Relaxed structures: InSbS4

Sheets with different numbers of (100) layers were taken from layered InSbS4, stacked as in the bulk. Indices refer to the conventional cell of the ordered crystal (P2/m). Each sheet stands free in vacuum, and its atoms and in-plane lattice relaxed.

InSbS4 (P2/m), relaxed in r2SCAN+rVV10 (VASP):
{"group": "P2/m", "cell": {"a": 5.9, "b": 3.666, "c": 6.382, "beta": 90.21}, "sites": [["In", "1a", 0, 0, 0], ["S", "2m", 0.2513, 0, 0.6577], ["S", "2n", 0.2463, 0.5, 0.1817], ["Sb", "1f", 0, 0.5, 0.5]]}

InSbS4 (P2/m), relaxed in rev-vdW-DF2 (Quantum ESPRESSO):
{"group": "P2/m", "cell": {"a": 5.779, "b": 3.7, "c": 6.429, "beta": 90.62}, "sites": [["In", "1a", 0, 0, 0], ["S", "2m", 0.2599, 0, 0.6607], ["S", "2n", 0.2551, 0.5, 0.1805], ["Sb", "1f", 0, 0.5, 0.5]]}

A sheet of InSbS4 (P2/m), 1 layer, relaxed in r2SCAN+rVV10 (VASP):
6
Lattice="3.6601 0 0 0 6.374 0 0 0 16.0004" pbc="T T F"
S 0 4.177 6.505
S 1.83 1.164 6.558
In 0 0 8
Sb 1.83 3.187 8
S 1.83 5.21 9.442
S 0 2.197 9.495

A sheet of InSbS4 (P2/m), 1 layer, relaxed in rev-vdW-DF2 (Quantum ESPRESSO):
6
Lattice="3.6847 0 0 0 6.4064 0 0 0 16.0004" pbc="T T F"
S 1.842 1.159 6.539
S 0 4.203 6.483
In 0 0 8
Sb 1.842 3.203 8
S 0 2.204 9.518
S 1.842 5.247 9.461

A sheet of InSbS4 (P2/m), 2 layers, relaxed in r2SCAN+rVV10 (VASP):
12
Lattice="3.6619 0 0 0 6.3772 0 0 0 21.7766" pbc="T T F"
S 0 4.195 6.426
S 1.831 1.171 6.47
In 0 0.014 7.915
Sb 1.831 3.194 7.918
S 0 2.205 9.406
S 1.831 5.23 9.366
S 1.831 1.207 12.411
S 0 4.232 12.37
In 0 0.046 13.862
Sb 1.831 3.242 13.859
S 1.831 5.266 15.306
S 0 2.242 15.35

A sheet of InSbS4 (P2/m), 2 layers, relaxed in rev-vdW-DF2 (Quantum ESPRESSO):
12
Lattice="3.6918 0 0 0 6.4171 0 0 0 21.7766" pbc="T T F"
S 1.846 1.152 6.521
S 0 4.211 6.48
In 0 0 7.979
Sb 1.846 3.197 7.993
S 0 2.194 9.499
S 1.846 5.266 9.457
S 1.846 1.211 12.32
S 0 4.283 12.277
In 0 0.059 13.798
Sb 1.846 3.279 13.783
S 0 2.266 15.297
S 1.846 5.325 15.255

A sheet of InSbS4 (P2/m), 3 layers, relaxed in r2SCAN+rVV10 (VASP):
18
Lattice="3.6633 0 0 0 6.3781 0 0 0 27.5528" pbc="T T F"
S 1.832 1.186 6.398
S 0 4.212 6.354
In 0 0.029 7.843
Sb 1.832 3.211 7.845
S 0 2.222 9.333
S 1.832 5.245 9.293
S 1.832 1.213 12.323
S 0 4.248 12.292
In 0 0.059 13.776
Sb 1.832 3.248 13.776
S 1.832 5.284 15.23
S 0 2.249 15.261
S 0 4.275 18.22
S 1.832 1.251 18.26
In 0 0.089 19.709
Sb 1.832 3.286 19.708
S 0 2.285 21.199
S 1.832 5.311 21.154

A sheet of InSbS4 (P2/m), 3 layers, relaxed in rev-vdW-DF2 (Quantum ESPRESSO):
18
Lattice="3.6943 0 0 0 6.4212 0 0 0 27.5528" pbc="T T F"
S 1.847 1.161 6.517
S 0 4.223 6.473
In 0 0.009 7.974
Sb 1.847 3.209 7.986
S 0 2.206 9.492
S 1.847 5.277 9.45
S 1.847 1.203 12.3
S 0 4.288 12.274
In 0 0.06 13.776
Sb 1.847 3.27 13.776
S 0 2.253 15.279
S 1.847 5.337 15.253
S 1.847 1.264 18.102
S 0 4.335 18.061
In 0 0.11 19.578
Sb 1.847 3.332 19.567
S 1.847 5.38 21.036
S 0 2.317 21.079
